Relaxed structures: Ca2Al2O5

In Ca2Al2O5, one Ca atom in 8 was replaced by Cu, Y or Sb. All runs used one cell of 36 atoms, in which the atoms and the lattice relaxed.

Ca2Al2O5 (Ima2), relaxed in r2SCAN+D3(BJ):
{"group": "Ima2", "cell": {"a": 14.329, "b": 5.384, "c": 5.207}, "sites": [["Al", "4a", 0, 0, 0.5096], ["Al", "4b", 0.25, 0.0741, 0.4604], ["Ca", "8c", 0.1074, 0.5242, 0.503], ["O", "4b", 0.25, 0.1358, 0.1233], ["O", "8c", 0.0105, 0.2476, 0.2585], ["O", "8c", 0.1411, 0.5565, 0.0246]]}

Cu substituting for Ca in Ca2Al2O5 (Ima2), 1 in 8, spin-polarized, relaxed in HSE06:
36
Lattice="-0.0208 5.3824 -5.2403 -0.0612 -5.3825 -5.2405 -7.1096 2.6644 -2.6761" pbc="T T T"
O -3.626 0.733 -11.137
O -5.199 2.963 -10.805
Al -7.093 2.678 -10.593
Al -3.705 2.303 -10.246
O -7.116 1.295 -9.351
O -3.896 2.076 -8.449
O -5.179 -0.367 -8.112
O -2.159 -0.217 -8.11
Ca -5.635 -2.588 -7.966
Al -7.082 -0.005 -7.999
O -5.036 4.851 -8.017
Ca -1.636 -2.501 -7.884
Ca -1.637 2.76 -7.928
Al -3.715 0.456 -7.695
Cu -5.589 2.988 -7.593
O -6.775 1.414 -6.756
O -6.976 6.673 -6.697
O -0.233 1.347 -6.642
O -3.596 0.711 -5.934
Ca -5.601 -0.196 -5.291
Ca -1.494 -0.14 -5.292
Al -7.099 2.642 -5.332
Al -0.081 2.67 -5.331
O -5.11 2.996 -5.267
O -2.02 2.961 -5.335
Ca -5.601 5.227 -5.31
O -2.102 -2.371 -5.225
Ca -1.538 5.268 -5.229
Al -3.574 2.234 -5.034
O -6.945 1.279 -4.064
O -0.179 -3.975 -3.993
O -0.055 1.314 -4.028
O -3.558 1.842 -3.292
O -1.94 -0.352 -2.761
Al -3.512 0.313 -2.408
O -0.209 1.336 -1.38

Cu substituting for Ca in Ca2Al2O5 (Ima2), 1 in 8, spin-polarized, relaxed in PBEsol:
36
Lattice="-0.0192 5.3927 -5.2498 -0.0631 -5.3781 -5.2348 -7.0702 2.6672 -2.6813" pbc="T T T"
O -3.605 0.736 -11.13
O -5.162 2.996 -10.834
Al -7.06 2.691 -10.602
Al -3.674 2.324 -10.253
O -7.086 1.304 -9.361
O -3.87 2.103 -8.447
O -5.167 -0.362 -8.126
O -2.135 -0.212 -8.126
Ca -5.606 -2.569 -7.967
Al -7.091 0.001 -8.007
O -5.048 4.881 -8.041
Al -7.094 5.339 -8.021
Ca -1.625 -2.485 -7.916
Ca -1.634 2.768 -7.909
Al -3.7 0.466 -7.704
Cu -5.553 2.984 -7.596
O -6.727 1.422 -6.761
O -0.242 1.359 -6.651
O -6.916 6.682 -6.708
O -3.572 0.709 -5.932
Ca -5.576 -0.193 -5.319
Ca -1.474 -0.123 -5.292
Al -7.055 2.647 -5.335
O -1.996 2.974 -5.33
Ca -5.567 5.235 -5.298
O -2.061 -2.36 -5.215
O -5.096 3.015 -5.241
Ca -1.525 5.261 -5.242
Al -3.556 2.243 -5.036
O -6.901 1.282 -4.071
O -0.192 -3.971 -3.987
O -0.053 1.316 -4.024
O -3.538 1.854 -3.282
O -1.933 -0.37 -2.775
Al -3.501 0.313 -2.407
O -0.239 1.337 -1.385

Cu substituting for Ca in Ca2Al2O5 (Ima2), 1 in 8, spin-polarized, relaxed in r2SCAN:
36
Lattice="-0.0202 5.3843 -5.2443 -0.061 -5.3781 -5.2381 -7.1077 2.6651 -2.6776" pbc="T T T"
O -3.623 0.737 -11.14
O -5.194 2.971 -10.813
Al -7.087 2.683 -10.594
Al -3.7 2.311 -10.25
O -7.114 1.302 -9.351
O -3.893 2.083 -8.453
O -5.183 -0.36 -8.113
O -2.155 -0.21 -8.113
Ca -5.632 -2.583 -7.966
Al -7.092 -0.001 -8.001
O -5.049 4.863 -8.027
Ca -1.636 -2.496 -7.892
Ca -1.64 2.758 -7.922
Al -3.716 0.461 -7.699
Cu -5.59 2.982 -7.601
O -6.774 1.415 -6.754
O -6.968 6.674 -6.699
O -0.234 1.352 -6.644
O -3.594 0.717 -5.937
Ca -5.598 -0.189 -5.299
Ca -1.494 -0.13 -5.293
Al -7.095 2.644 -5.332
Al -0.063 2.671 -5.334
O -5.116 2.998 -5.251
O -2.015 2.961 -5.33
Ca -5.596 5.231 -5.309
O -2.091 -2.37 -5.224
Ca -1.536 5.269 -5.235
Al -3.574 2.24 -5.035
O -6.946 1.282 -4.064
O -0.18 -3.972 -3.991
O -0.053 1.314 -4.027
O -3.557 1.841 -3.292
O -1.94 -0.354 -2.765
Al -3.513 0.311 -2.409
O -0.217 1.338 -1.382

Cu substituting for Ca in Ca2Al2O5 (Ima2), 1 in 8, spin-polarized, relaxed in r2SCAN+D3(BJ):
36
Lattice="-0.0199 5.3687 -5.2263 -0.061 -5.3599 -5.2173 -7.0787 2.6571 -2.6684" pbc="T T T"
O -3.607 0.735 -11.096
O -5.171 2.967 -10.776
Al -7.064 2.677 -10.556
Al -3.682 2.308 -10.213
O -7.081 1.302 -9.314
O -3.876 2.081 -8.42
O -5.161 -0.36 -8.085
O -2.139 -0.208 -8.081
Al -7.071 0.001 -7.971
O -5.035 4.851 -8.003
Ca -5.61 -2.573 -7.935
Ca -1.629 -2.489 -7.863
Ca -1.635 2.751 -7.886
Al -3.698 0.459 -7.671
Cu -5.57 2.969 -7.579
O -6.743 1.411 -6.729
O -6.936 6.653 -6.675
O -0.232 1.348 -6.618
O -3.578 0.713 -5.913
Ca -5.575 -0.188 -5.282
Ca -1.491 -0.126 -5.271
Al -7.064 2.638 -5.314
Al -0.053 2.663 -5.314
O -2.006 2.957 -5.316
Ca -5.573 5.219 -5.286
O -2.077 -2.36 -5.207
O -5.097 2.993 -5.236
Ca -1.529 5.251 -5.22
Al -3.56 2.237 -5.018
O -0.183 -3.959 -3.974
O -6.915 1.28 -4.05
O -0.058 1.312 -4.009
O -3.542 1.839 -3.278
O -1.934 -0.356 -2.758
Al -3.502 0.309 -2.401
O -0.221 1.333 -1.377

Y substituting for Ca in Ca2Al2O5 (Ima2), 1 in 8, spin-polarized, relaxed in HSE06:
36
Lattice="-0.0015 5.372 -5.2396 -0.0082 -5.3667 -5.2343 -7.2559 2.6818 -2.6266" pbc="T T T"
O -3.641 0.813 -11.189
Al -3.642 2.41 -10.328
O -5.393 2.814 -10.3
O -7.253 1.358 -9.169
O -3.675 1.999 -8.494
O -5.23 -0.232 -8.087
O -2.031 -0.218 -8.068
O -5.069 4.92 -8.034
Ca -5.654 -2.556 -7.863
Al -7.23 -0.028 -7.888
Al -0.044 -0.011 -7.898
Y -5.755 2.808 -7.938
Ca -1.557 2.777 -7.933
Ca -1.639 -2.538 -7.82
Al -3.637 0.39 -7.684
O -7.248 -1.346 -6.564
O -7.012 1.365 -6.605
O -7.126 6.679 -6.602
O -0.204 1.329 -6.542
O -3.628 0.793 -5.955
O -5.183 3.047 -5.465
O -2.069 3.064 -5.371
Al -0.199 2.724 -5.286
Ca -5.701 5.304 -5.282
Ca -5.637 -0.177 -5.199
Ca -1.671 -0.216 -5.219
Ca -1.565 5.362 -5.247
O -1.891 -2.566 -5.113
Al -3.634 2.327 -5.098
O -7.072 1.334 -3.977
O -0.157 1.348 -4.003
O -3.635 1.884 -3.377
O -1.987 -0.299 -2.74
Al -0.004 0.001 -2.656
Al -3.579 0.371 -2.442
O -0.121 1.326 -1.363

Y substituting for Ca in Ca2Al2O5 (Ima2), 1 in 8, spin-polarized, relaxed in PBEsol:
36
Lattice="-0.0031 5.373 -5.2403 -0.0051 -5.3631 -5.2304 -7.2331 2.6854 -2.626" pbc="T T T"
O -3.629 0.797 -11.163
Al -3.623 2.406 -10.312
O -5.358 2.857 -10.294
O -7.221 1.37 -9.172
O -3.659 2.01 -8.471
O -5.228 -0.228 -8.099
O -2.01 -0.223 -8.083
O -5.133 4.956 -8.008
Ca -5.634 -2.54 -7.865
Al -7.212 -0.018 -7.891
Al -0.049 -0.003 -7.9
Y -5.737 2.802 -7.938
Ca -1.55 2.78 -7.924
Ca -1.625 -2.537 -7.847
Al -3.623 0.374 -7.682
O -7.229 -1.334 -6.564
O -6.984 1.368 -6.604
O -7.078 6.691 -6.601
O -0.205 1.326 -6.544
O -3.617 0.776 -5.942
O -5.176 3.057 -5.47
O -2.041 3.064 -5.365
Al -7.23 2.689 -5.283
Al -0.133 2.72 -5.287
Ca -5.688 5.303 -5.278
Ca -1.556 5.34 -5.259
Ca -5.627 -0.165 -5.209
Ca -1.659 -0.2 -5.208
O -1.887 -2.533 -5.108
Al -3.617 2.333 -5.099
O -7.037 1.345 -3.982
O -0.163 1.344 -3.997
O -3.63 1.888 -3.369
O -1.995 -0.318 -2.742
Al -3.589 0.366 -2.435
O -0.14 1.328 -1.365

Y substituting for Ca in Ca2Al2O5 (Ima2), 1 in 8, spin-polarized, relaxed in r2SCAN:
36
Lattice="-0.0018 5.3671 -5.2393 -0.0074 -5.3628 -5.235 -7.2652 2.68 -2.6261" pbc="T T T"
O -3.646 0.811 -11.189
Al -3.644 2.413 -10.334
O -5.399 2.811 -10.306
O -7.261 1.356 -9.171
O -3.674 1.999 -8.498
O -5.241 -0.225 -8.083
O -2.029 -0.217 -8.066
O -5.089 4.924 -8.029
Ca -5.659 -2.558 -7.861
Al -7.241 -0.028 -7.888
Al -0.047 -0.011 -7.9
Y -5.757 2.796 -7.935
Ca -1.558 2.769 -7.93
Ca -1.64 -2.544 -7.824
Al -3.639 0.387 -7.686
O -7.259 -1.344 -6.564
O -7.026 1.36 -6.6
O -7.136 6.675 -6.601
O -0.204 1.326 -6.543
O -3.633 0.794 -5.957
O -5.193 3.045 -5.461
O -2.068 3.06 -5.37
Al -0.193 2.72 -5.285
Ca -5.709 5.306 -5.283
Ca -5.644 -0.173 -5.203
Ca -1.672 -0.21 -5.22
Ca -1.568 5.36 -5.249
O -1.889 -2.565 -5.117
Al -3.637 2.328 -5.097
O -7.079 1.334 -3.976
O -0.16 1.346 -3.999
O -3.64 1.879 -3.379
O -1.99 -0.3 -2.736
Al -0.003 0.001 -2.654
Al -3.586 0.367 -2.441
O -0.12 1.325 -1.362

Y substituting for Ca in Ca2Al2O5 (Ima2), 1 in 8, spin-polarized, relaxed in r2SCAN+D3(BJ):
36
Lattice="-0.0015 5.3467 -5.2192 -0.0069 -5.342 -5.2145 -7.2422 2.67 -2.6155" pbc="T T T"
O -3.634 0.804 -11.142
Al -3.63 2.407 -10.294
O -5.379 2.803 -10.271
O -7.236 1.351 -9.136
O -3.659 1.994 -8.463
O -5.226 -0.223 -8.053
O -2.022 -0.22 -8.037
O -5.083 4.909 -7.998
Al -7.219 -0.028 -7.858
Al -0.051 -0.011 -7.869
Y -5.737 2.78 -7.903
Ca -1.553 2.758 -7.896
Ca -5.637 -2.547 -7.824
Ca -1.636 -2.538 -7.792
Al -3.627 0.38 -7.656
O -7.002 1.352 -6.573
O -7.111 6.651 -6.575
O -7.238 -1.338 -6.538
O -0.206 1.319 -6.518
O -3.622 0.79 -5.932
O -5.178 3.037 -5.442
O -2.06 3.052 -5.354
Al -7.242 2.671 -5.258
Al -0.183 2.709 -5.265
Ca -5.691 5.29 -5.262
Ca -5.625 -0.171 -5.185
Ca -1.667 -0.205 -5.197
Ca -1.562 5.338 -5.232
O -1.882 -2.551 -5.1
Al -3.625 2.325 -5.078
O -7.051 1.33 -3.96
O -0.163 1.341 -3.982
O -3.628 1.875 -3.364
O -1.984 -0.304 -2.726
Al -3.577 0.362 -2.432
O -0.121 1.32 -1.356

Sb substituting for Ca in Ca2Al2O5 (Ima2), 1 in 8, spin-polarized, relaxed in HSE06:
36
Lattice="0.0109 5.4807 -5.335 0.0235 -5.4359 -5.2892 -7.1252 2.7492 -2.6429" pbc="T T T"
O -5.093 3.09 -10.815
Al -7.044 2.771 -10.623
Ca -1.555 -0.058 -10.507
Ca -5.554 -0.036 -10.455
Al -3.546 2.343 -10.508
O -6.998 1.377 -9.352
O -0.147 1.4 -9.356
O -3.422 1.809 -8.839
O -5.055 5.196 -8.314
Ca -1.554 2.902 -8.074
Ca -5.601 -2.557 -7.956
Ca -1.513 -2.53 -7.956
O -5.121 -0.301 -8.049
O -2.001 -0.331 -8.044
Al -3.553 0.426 -7.754
Sb -5.303 3.226 -7.667
O -0.206 1.44 -6.729
O -7.005 4.123 -6.735
O -6.938 6.819 -6.687
O -6.976 1.359 -6.625
O -3.58 6.214 -6.092
O -3.552 0.829 -6.003
O -2.015 -2.372 -5.455
Al 0.004 -2.698 -5.35
Ca -5.609 -0.12 -5.361
Ca -1.434 -0.13 -5.394
Al -0.107 2.809 -5.413
O -1.993 3.042 -5.284
O -5.189 3.022 -5.17
Al -3.572 2.328 -5.054
O -7.086 1.41 -3.979
O -3.565 1.987 -3.297
O -1.962 -0.246 -2.904
Al -0.04 -0.029 -2.638
Al -3.51 0.426 -2.493
O -0.227 1.365 -1.393

Sb substituting for Ca in Ca2Al2O5 (Ima2), 1 in 8, spin-polarized, relaxed in PBEsol:
36
Lattice="0.0103 5.4647 -5.3162 0.0235 -5.429 -5.2799 -7.115 2.7416 -2.634" pbc="T T T"
O -5.087 3.098 -10.788
Al -7.039 2.762 -10.599
Al -3.537 2.343 -10.479
Ca -5.551 -0.048 -10.445
O -6.978 1.37 -9.326
O -0.156 1.395 -9.329
O -3.435 1.829 -8.788
O -5.091 5.19 -8.272
Ca -1.505 -2.538 -7.956
O -5.119 -0.315 -8.041
O -1.985 -0.341 -8.042
Ca -1.552 2.891 -8.031
Ca -5.594 -2.557 -7.941
Al -3.545 0.404 -7.734
Sb -5.299 3.15 -7.656
O -0.212 1.427 -6.713
O -7.038 4.112 -6.693
O -6.911 6.807 -6.66
O -6.946 1.356 -6.611
O -3.543 0.803 -5.975
O -3.573 6.186 -6.048
O -1.998 -2.359 -5.443
Ca -1.427 -0.125 -5.373
Al -0.068 2.787 -5.389
Al -0.004 -2.7 -5.341
Ca -5.602 -0.119 -5.338
O -1.972 3.038 -5.268
O -5.184 3.027 -5.171
Ca -1.565 5.349 -5.215
Al -3.56 2.328 -5.046
O -7.066 1.407 -3.972
O -3.566 1.989 -3.277
O -1.965 -0.265 -2.905
Al -0.047 -0.018 -2.641
Al -3.519 0.409 -2.479
O -0.235 1.359 -1.382

Sb substituting for Ca in Ca2Al2O5 (Ima2), 1 in 8, spin-polarized, relaxed in r2SCAN:
36
Lattice="0.0104 5.4789 -5.3357 0.0221 -5.4333 -5.2892 -7.1257 2.7477 -2.6445" pbc="T T T"
O -5.097 3.091 -10.818
Al -7.051 2.771 -10.625
Ca -1.558 -0.055 -10.512
Ca -5.551 -0.029 -10.458
Al -3.546 2.346 -10.515
O -6.997 1.377 -9.351
O -0.154 1.402 -9.354
O -3.426 1.795 -8.849
O -5.072 5.205 -8.311
Ca -1.562 2.898 -8.066
Ca -5.605 -2.56 -7.957
Ca -1.508 -2.539 -7.966
O -5.125 -0.305 -8.046
O -1.994 -0.335 -8.042
Al -3.552 0.414 -7.756
Sb -5.289 3.215 -7.666
O -0.209 1.439 -6.729
O -7.018 4.126 -6.728
O -6.935 6.818 -6.687
O -6.976 1.359 -6.625
O -3.581 6.213 -6.098
O -3.552 0.831 -6.006
O -2.012 -2.369 -5.454
Ca -5.612 -0.116 -5.364
Ca -1.433 -0.123 -5.393
Al -0.096 2.807 -5.411
Al -0.002 -2.697 -5.35
O -1.989 3.043 -5.284
O -5.19 3.026 -5.174
Al -3.57 2.332 -5.056
O -7.085 1.41 -3.982
O -3.569 1.989 -3.299
O -1.964 -0.246 -2.907
Al -0.043 -0.026 -2.641
Al -3.515 0.424 -2.497
O -0.228 1.362 -1.388

Sb substituting for Ca in Ca2Al2O5 (Ima2), 1 in 8, spin-polarized, relaxed in r2SCAN+D3(BJ):
36
Lattice="0.009 5.4595 -5.3156 0.0217 -5.4134 -5.2686 -7.1005 2.7386 -2.6357" pbc="T T T"
O -5.08 3.087 -10.776
Al -7.031 2.763 -10.585
Ca -1.555 -0.055 -10.473
Al -3.535 2.34 -10.477
Ca -5.529 -0.027 -10.418
O -6.968 1.375 -9.313
O -0.16 1.4 -9.315
O -3.416 1.785 -8.816
O -5.066 5.191 -8.281
O -5.109 -0.307 -8.014
O -1.985 -0.338 -8.014
Ca -1.563 2.889 -8.026
Ca -5.587 -2.551 -7.925
Ca -1.501 -2.534 -7.937
Al -3.539 0.407 -7.725
Sb -5.271 3.193 -7.641
O -0.21 1.432 -6.702
O -6.999 4.111 -6.7
O -6.907 6.795 -6.661
O -6.946 1.359 -6.604
O -3.57 6.188 -6.076
O -3.538 0.825 -5.98
O -2.004 -2.356 -5.435
Ca -1.431 -0.119 -5.365
Al -0.086 2.795 -5.39
Al -0.005 -2.687 -5.327
Ca -5.592 -0.112 -5.344
O -1.979 3.035 -5.272
O -5.172 3.021 -5.16
Al -3.557 2.328 -5.04
O -7.057 1.407 -3.97
O -3.557 1.987 -3.286
O -1.959 -0.245 -2.904
Al -0.045 -0.022 -2.633
Al -3.507 0.421 -2.491
O -0.232 1.356 -1.38
